Crystal record: BaNbMn4O8 (P4/m)

The starting structure is that of BaNb5O8 (P4/m), with the Nb on one of its sites replaced by Mn.

Method
VASP relaxed the atoms and the lattice in PBE+U, with PBE PAW potentials (O, Mn_pv, Nb_pv, Ba_sv_GW), a 520 eV cutoff, Gaussian smearing of 0.05 eV, U = 3.9 eV on Mn d and 4×4×4 k-points along the computed cell's own vectors. r2SCAN was run once at that geometry, with no U, from the same starting spins. The spins are collinear and spin–orbit coupling is left out, so no moment has an orbital part. An atom's moment is the part within a sphere round it, so the atoms' moments needn't add up to the cell's. In a test, such moments on V to Ni lay typically 0.2 to 0.4 μB from measured ordered moments. In a test, a search of spin orders like the one below ended with antiparallel spins for three in four known antiferromagnets, and with parallel ones for seven in eight ferromagnets.

Computing times, on virtual CPUs of a shared Intel Xeon server
Method | k-points | Work | Runs | Total CPU time
PBE+U (VASP) | 4×4×4 | 1 cell of 28 atoms, relaxed | 11 | 10 h
r2SCAN (VASP) | 4×4×4 | 1 cell of 28 atoms, fixed geometry | 1 | 2.2 h
A total includes any relaxation, mostly from another method's geometry, and further runs for band edges, spin states, other properties or references, whose cells and meshes can differ.

A machine-learned potential finds that the relaxed structure, once disturbed, distorts and gains about 216 meV per atom or more. In a metal, r2SCAN tends to overstate moments. The PBE+U formation energy is against the pure elements, each relaxed by the same method but with no U on Mn. It includes the fitted corrections of Wang et al. (2021) that the Materials Project uses: −0.687 eV for each O and −1.668 eV for each Mn. In a test on known compounds, such values lay typically 0.05 eV per atom from measured enthalpies, and over 0.18 in one case of ten. It doesn't show whether the crystal is stable against other compounds.

Results
Property | Method and value
Net spin moment of the 28-atom cell | PBE+U gives 0.00 μB, r2SCAN gives 0.00 μB
Formation energy | PBE+U gives −2.125 eV/atom
Volume | PBE+U gives 13.03 Å³ per atom

In PBE+U the state given has antiparallel spins that cancel, and no gap or one of under 0.1 eV. Its spins started with sizes of 5 μB on Mn. The cell was doubled to hold this order. The crystal was first relaxed from a start with parallel spins, and two other patterns of signs were then tried at that geometry. The lower lay 10 meV per atom of Mn below the first state, so it was relaxed in its turn and is the one given. The first had parallel spins, with a net moment of 34.05 μB for this cell. So small a difference leaves the true order open. The relaxation kept the symmetry of the atoms and their starting spins. Any distortions of under 0.02 Å were then averaged out.

Structure
The crystal is tetragonal (P4/m). Its 28-atom cell in fractional coordinates:
a, b, c = 7.81, 7.81, 7.81 Å; α, β, γ = 72.79°, 65.91°, 107.21°
O 0.5983 0.3073 0.2909
O 0.4465 0.617 0.3295
O 0.7909 0.8892 0.9017
O 0.1705 0.224 0.4465
O 0.3295 0.776 0.0535
O 0.2091 0.1108 0.0983
O 0.0535 0.383 0.1705
O 0.4017 0.6927 0.7091
O 0.0983 0.3073 0.7909
O 0.9465 0.617 0.8295
O 0.2909 0.8892 0.4017
O 0.6705 0.224 0.9465
O 0.8295 0.776 0.5535
O 0.7091 0.1108 0.5983
O 0.5535 0.383 0.6705
O 0.9017 0.6927 0.2091
Mn 0.7153 0.6109 0.1044
Mn 0.3956 0.1803 0.2153
Mn 0.6044 0.8197 0.7847
Mn 0.2847 0.3891 0.8956
Mn 0.2153 0.6109 0.6044
Mn 0.8956 0.1803 0.7153
Mn 0.1044 0.8197 0.2847
Mn 0.7847 0.3891 0.3956
Nb 0.25 0.5 0.25
Nb 0.75 0.5 0.75
Ba 0.75 0 0.25
Ba 0.25 0 0.75

Spin moments in μB, in the same order of atoms:
PBE+U: −0.01 0.00 0.01 0.00 0.00 0.01 0.00 −0.01 0.01 0.00 −0.01 0.00 0.00 −0.01 0.00 0.01 4.09 −4.09 −4.09 4.09 −4.09 4.09 4.09 −4.09 0.00 0.00 0.00 0.00
r2SCAN: −0.04 0.00 0.04 0.00 0.00 0.04 0.00 −0.04 0.04 0.00 −0.04 0.00 0.00 −0.04 0.00 0.04 3.84 −3.84 −3.84 3.84 −3.84 3.84 3.84 −3.84 0.00 0.00 0.00 0.00